Relaxed structures: Pd6Cu2Ge

Films of Pd6Cu2Ge were cut with (001) or (100) faces. Each has the bulk's composition, and bare surfaces. Indices refer to the conventional cell of the ordered crystal (C2/m). The in-plane lattice was held at the bulk's, and all atoms relaxed.

Pd6Cu2Ge (C2/m), relaxed in r2SCAN+SOC:
{"group": "C2/m", "cell": {"a": 8.258, "b": 3.977, "c": 7.928, "beta": 101.76}, "sites": [["Cu", "4i", 0.1865, 0.5, 0.2375], ["Ge", "2a", 0, 0, 0], ["Pd", "4i", 0.0097, 0, 0.317], ["Pd", "4i", 0.1518, 0.5, 0.9038], ["Pd", "4i", 0.1625, 0.5, 0.5553]]}

The (001) surface of Pd6Cu2Ge (C2/m), 15.4 Å film, relaxed in r2SCAN:
18
Lattice="3.9784 0 0 -1.9892 4.1274 0 0 0 27.5513" pbc="T T F"
Pd 1.989 0.375 6.488
Pd 0 1.86 7.703
Cu 1.989 3.365 7.678
Pd 1.989 0.321 9.133
Ge 0 1.497 10.088
Pd 1.989 3.027 10.54
Cu 1.989 0.548 11.738
Pd 0 2.172 12.4
Pd 1.989 3.787 13.324
Pd 1.989 1.284 14.227
Pd 0 2.898 15.151
Cu 0 0.395 15.813
Pd 1.989 2.044 17.012
Ge 0 3.574 17.464
Pd 0 0.622 18.418
Pd 0 3.211 19.848
Cu 1.989 1.706 19.873
Pd 0 0.568 21.064

The (001) surface of Pd6Cu2Ge (C2/m), 15.4 Å film, relaxed in PBEsol:
18
Lattice="3.9392 0 0 -1.9696 4.1073 0 0 0 27.5513" pbc="T T F"
Pd 0 3.974 6.568
Pd 0 1.445 7.582
Cu 1.97 2.973 7.934
Pd 1.97 0.275 9.171
Ge 0 1.595 10.019
Pd 1.97 3.054 10.631
Cu 1.97 0.553 11.742
Pd 0 2.157 12.405
Pd 1.97 3.77 13.341
Pd 1.97 1.276 14.211
Pd 0 2.889 15.146
Cu 0 0.386 15.809
Pd 1.97 1.992 16.92
Ge 0 3.451 17.533
Pd 0 0.664 18.381
Cu 1.97 2.073 19.617
Pd 0 3.601 19.969
Pd 0 1.072 20.983

The (001) surface of Pd6Cu2Ge (C2/m), 15.4 Å film, relaxed in r2SCAN+SOC:
18
Lattice="3.9782 0 0 -1.9891 4.1278 0 0 0 27.5513" pbc="T T F"
Pd 1.989 0.375 6.487
Pd 0 1.858 7.702
Cu 1.989 3.363 7.677
Pd 1.989 0.319 9.132
Ge 0 1.496 10.088
Pd 1.989 3.027 10.54
Cu 1.989 0.548 11.738
Pd 0 2.173 12.402
Pd 1.989 3.787 13.324
Pd 1.989 1.284 14.227
Pd 0 2.899 15.15
Cu 0 0.396 15.814
Pd 1.989 2.045 17.011
Ge 0 3.575 17.463
Pd 0 0.624 18.419
Pd 0 3.213 19.849
Cu 1.989 1.708 19.874
Pd 0 0.569 21.064

The (100) surface of Pd6Cu2Ge (C2/m), 8.0 Å film, relaxed in r2SCAN:
18
Lattice="3.9784 0 0 0 7.9266 0 0 0 19.9808" pbc="T T F"
Pd 0 2.874 6.635
Cu 0 5.422 6.657
Pd 0 0.023 7.006
Pd 1.989 4.473 7.805
Pd 1.989 1.614 8.056
Ge 1.989 6.981 8.05
Pd 0 3.209 9.245
Pd 0 5.951 9.274
Cu 0 0.687 9.544
Cu 1.989 4.596 10.437
Pd 1.989 2.074 10.736
Pd 1.989 7.258 10.707
Pd 0 3.669 11.925
Ge 0 6.228 11.931
Pd 0 0.81 12.176
Pd 1.989 5.259 12.975
Pd 1.989 2.409 13.346
Cu 1.989 7.787 13.323

The (100) surface of Pd6Cu2Ge (C2/m), 8.0 Å film, relaxed in PBEsol:
18
Lattice="3.9392 0 0 0 7.889 0 0 0 19.9808" pbc="T T F"
Pd 0 2.877 6.66
Cu 0 5.425 6.673
Pd 0 0.062 7.021
Pd 1.97 4.441 7.82
Pd 1.97 1.634 8.066
Ge 1.97 6.953 8.05
Pd 0 3.197 9.253
Pd 0 5.921 9.273
Cu 0 0.679 9.545
Cu 1.97 4.579 10.436
Pd 1.97 2.061 10.728
Pd 1.97 7.225 10.707
Pd 0 3.624 11.915
Ge 0 6.193 11.931
Pd 0 0.816 12.161
Pd 1.97 5.195 12.96
Pd 1.97 2.38 13.321
Cu 1.97 7.722 13.307

The (100) surface of Pd6Cu2Ge (C2/m), 8.0 Å film, relaxed in r2SCAN+SOC:
18
Lattice="3.9782 0 0 0 7.9274 0 0 0 19.9808" pbc="T T F"
Pd 0 2.876 6.634
Cu 0 5.425 6.658
Pd 0 0.027 7.007
Pd 1.989 4.472 7.803
Ge 1.989 6.982 8.049
Pd 1.989 1.616 8.055
Pd 0 3.21 9.246
Pd 0 5.952 9.273
Cu 0 0.687 9.545
Cu 1.989 4.596 10.436
Pd 1.989 2.073 10.735
Pd 1.989 7.259 10.707
Pd 0 3.667 11.926
Ge 0 6.229 11.932
Pd 0 0.811 12.177
Pd 1.989 5.256 12.974
Pd 1.989 2.407 13.346
Cu 1.989 7.785 13.322
